Relaxed structures: NiBi2O6

In NiBi2O6, one O atom in 24 (next to 1 Ni) was replaced by P, S or Cl. All runs used one cell of 36 atoms, in which the atoms and the lattice relaxed.

NiBi2O6 (P42/mnm), spin-polarized, relaxed in r2SCAN:
{"group": "P4_2/mnm", "cell": {"a": 4.816, "c": 9.735}, "sites": [["Bi", "4e", 0, 0, 0.3331], ["Ni", "2a", 0, 0, 0], ["O", "4f", 0.2018, 0.7982, 0.5], ["O", "8j", 0.1894, 0.8106, 0.1612]]}

NiBi2O6 (P42/mnm), spin-polarized, relaxed in r2SCAN+rVV10:
{"group": "P4_2/mnm", "cell": {"a": 4.794, "c": 9.73}, "sites": [["Bi", "4e", 0, 0, 0.3333], ["Ni", "2a", 0, 0, 0], ["O", "4f", 0.2026, 0.7974, 0.5], ["O", "8j", 0.1893, 0.8107, 0.161]]}

S substituting for O (next to 1 Ni) in NiBi2O6 (P42/mnm), 1 in 24, spin-polarized, relaxed in r2SCAN:
36
Lattice="-4.8747 4.8242 0 -4.918 -4.8667 0 4.8964 0.0213 9.798" pbc="T T T"
O -6.372 -1.498 0.009
O -1.563 -1.405 0.009
Ni -0.204 -0.113 0.009
Ni -4.885 0.015 0.009
S -8.153 0.934 0.009
O -3.406 1.417 0.009
O -4.009 -0.941 1.606
O -0.98 0.87 1.594
O -5.724 1.003 1.631
Bi -2.465 2.408 1.644
O -4.115 3.788 1.616
Bi -2.401 -2.321 1.771
O -6.466 -1.476 3.289
Bi -4.901 0.003 3.275
Bi 0.019 0.057 3.294
O -3.327 1.462 3.33
O -3.36 -3.348 3.378
O -1.551 -1.421 3.422
O -3.952 -0.996 4.91
O 0.944 -0.975 4.905
O -5.852 1.007 4.906
O -0.956 1.028 4.91
Ni -2.448 2.433 4.857
Ni -2.47 -2.412 4.958
O -3.338 1.498 6.437
O -1.529 3.424 6.394
O -1.569 -1.454 6.527
Bi -4.878 0.035 6.521
Bi -0.005 0.024 6.54
O 1.569 1.483 6.485
Bi -2.379 2.524 8.045
O -1.001 -3.975 8.221
Bi -2.486 -2.438 8.171
O -4.137 -1.058 8.2
O 0.888 -0.92 8.21
O -0.828 1.024 8.184

S substituting for O (next to 1 Ni) in NiBi2O6 (P42/mnm), 1 in 24, spin-polarized, relaxed in r2SCAN+rVV10:
36
Lattice="-4.8533 4.7969 0 -4.8991 -4.8419 0 4.8762 0.0225 9.7868" pbc="T T T"
O -6.343 -1.489 0.009
O -1.565 -1.386 0.009
Ni -0.201 -0.11 0.009
Ni -4.867 0.012 0.009
S -8.112 0.919 0.009
O -3.388 1.398 0.009
O -4.002 -0.945 1.601
O -0.972 0.868 1.59
O -5.692 1.004 1.626
Bi -2.455 2.393 1.64
O -4.108 3.757 1.61
Bi -2.389 -2.306 1.767
O -6.448 -1.462 3.286
Bi -4.882 0.002 3.273
Bi 0.02 0.057 3.291
O -3.307 1.446 3.328
O -3.339 -3.335 3.375
O -1.55 -1.406 3.421
O -3.939 -1.003 4.905
O 0.937 -0.98 4.9
O -5.824 1.012 4.9
O -0.948 1.034 4.904
Ni -2.436 2.421 4.852
Ni -2.459 -2.399 4.952
O -3.316 1.484 6.429
O -1.527 3.414 6.383
O -1.571 -1.44 6.519
Bi -4.856 0.034 6.513
Bi -0.006 0.025 6.531
O 1.569 1.468 6.476
Bi -2.366 2.513 8.038
O -0.995 -3.951 8.214
Bi -2.478 -2.426 8.164
O -4.131 -1.063 8.195
O 0.874 -0.923 8.203
O -0.816 1.026 8.179

Cl substituting for O (next to 1 Ni) in NiBi2O6 (P42/mnm), 1 in 24, spin-polarized, relaxed in r2SCAN:
{"group": "Imm2", "cell": {"a": 6.811, "b": 19.695, "c": 6.968}, "sites": [["Bi", "4d", 0, 0.0936, 0.5355], ["Bi", "4d", 0, 0.1676, 0.0148], ["Bi", "4d", 0, 0.3331, 0.001], ["Bi", "4d", 0, 0.4168, 0.4946], ["Cl", "2a", 0, 0, 0.2716], ["Ni", "2a", 0, 0, 0.9566], ["Ni", "2b", 0, 0.5, 0.0027], ["Ni", "4d", 0, 0.2538, 0.5037], ["O", "2a", 0, 0, 0.6859], ["O", "2b", 0, 0.5, 0.2974], ["O", "2b", 0, 0.5, 0.6956], ["O", "4d", 0, 0.1706, 0.3213], ["O", "4d", 0, 0.1787, 0.7054], ["O", "4d", 0, 0.3309, 0.3101], ["O", "4d", 0, 0.3336, 0.6907], ["O", "8e", 0.1882, 0.0821, 0.9721], ["O", "8e", 0.1909, 0.4185, 0.0044], ["O", "8e", 0.2023, 0.2498, 0.0074]]}

Cl substituting for O (next to 1 Ni) in NiBi2O6 (P42/mnm), 1 in 24, spin-polarized, relaxed in PBEsol (doubtful):
{"group": "Imm2", "cell": {"a": 6.797, "b": 19.683, "c": 6.973}, "sites": [["Bi", "4d", 0, 0.0947, 0.5476], ["Bi", "4d", 0, 0.1683, 0.0218], ["Bi", "4d", 0, 0.3331, 0.9988], ["Bi", "4d", 0, 0.4174, 0.4908], ["Cl", "2a", 0, 0, 0.268], ["Ni", "2a", 0, 0, 0.96], ["Ni", "2b", 0, 0.5, 0.9984], ["Ni", "4d", 0, 0.2536, 0.5072], ["O", "2a", 0, 0, 0.7017], ["O", "2b", 0, 0.5, 0.2789], ["O", "2b", 0, 0.5, 0.7064], ["O", "4d", 0, 0.1767, 0.3374], ["O", "4d", 0, 0.1861, 0.7039], ["O", "4d", 0, 0.3256, 0.3183], ["O", "4d", 0, 0.3294, 0.6807], ["O", "8e", 0.1841, 0.0786, 0.9611], ["O", "8e", 0.1867, 0.422, 0.9981], ["O", "8e", 0.2184, 0.2495, 0.0092]]}

Cl substituting for O (next to 1 Ni) in NiBi2O6 (P42/mnm), 1 in 24, spin-polarized, relaxed in r2SCAN+rVV10:
{"group": "Imm2", "cell": {"a": 6.778, "b": 19.676, "c": 6.936}, "sites": [["Bi", "4d", 0, 0.0936, 0.4629], ["Bi", "4d", 0, 0.1677, 0.9846], ["Bi", "4d", 0, 0.333, 0.9991], ["Bi", "4d", 0, 0.4169, 0.5055], ["Cl", "2a", 0, 0, 0.7277], ["Ni", "2a", 0, 0, 0.0426], ["Ni", "2b", 0, 0.5, 0.9979], ["Ni", "4d", 0, 0.2538, 0.4964], ["O", "2a", 0, 0, 0.3135], ["O", "2b", 0, 0.5, 0.3035], ["O", "2b", 0, 0.5, 0.7035], ["O", "4d", 0, 0.1705, 0.678], ["O", "4d", 0, 0.1791, 0.294], ["O", "4d", 0, 0.3308, 0.6901], ["O", "4d", 0, 0.3336, 0.3095], ["O", "8e", 0.188, 0.082, 0.0292], ["O", "8e", 0.1908, 0.4186, 0.9963], ["O", "8e", 0.203, 0.2498, 0.9923]]}
